Relaxed structures: Ti6GaAlC2

The amount of Mg in Ti6GaAlC2 was varied, by putting it in place of one Ti atom (site 3 of 3) in cells of 40, 20 and 10 atoms. In each cell the atoms and the lattice relaxed.

Mg substituting for Ti (site 3 of 3) in Ti6GaAlC2 (P4/mmm), 4.17% Mg, relaxed in PBEsol (GPAW):
{"group": "I4/mmm", "cell": {"a": 8.272, "c": 16.558}, "sites": [["Al", "8f", 0.25, 0.25, 0.25], ["C", "4e", 0, 0, 0.125], ["C", "4e", 0, 0, 0.3752], ["C", "8g", 0, 0.5, 0.1246], ["Ga", "8h", 0.2467, 0.2467, 0.5], ["Mg", "2a", 0, 0, 0], ["Ti", "2b", 0, 0, 0.5], ["Ti", "4c", 0, 0.5, 0], ["Ti", "4d", 0, 0.5, 0.25], ["Ti", "4e", 0, 0, 0.2505], ["Ti", "16n", 0, 0.2497, 0.376], ["Ti", "16n", 0, 0.25, 0.1235]]}

Mg substituting for Ti (site 3 of 3) in Ti6GaAlC2 (P4/mmm), 8.33% Mg, relaxed in PBEsol (GPAW):
{"group": "I4/mmm", "cell": {"a": 5.853, "c": 16.594}, "sites": [["Al", "4d", 0, 0.5, 0.25], ["C", "4e", 0, 0, 0.1245], ["C", "4e", 0, 0, 0.3753], ["Ga", "4c", 0, 0.5, 0], ["Mg", "2b", 0, 0, 0.5], ["Ti", "2a", 0, 0, 0], ["Ti", "4e", 0, 0, 0.2501], ["Ti", "16m", 0.2492, 0.2492, 0.3766]]}

Mg substituting for Ti (site 3 of 3) in Ti6GaAlC2 (P4/mmm), 16.7% Mg, relaxed in PBEsol (GPAW):
10
Lattice="4.1389 0 0 0 4.1389 0 0 0 8.3829" pbc="T T T"
Al 0 0 0
Ti 2.069 2.069 0
Ti 2.069 0 2.12
Ti 0 2.069 2.12
C 2.069 2.069 2.091
Ga 0 0 4.191
Mg 2.069 2.069 4.191
Ti 2.069 0 6.263
Ti 0 2.069 6.263
C 2.069 2.069 6.292
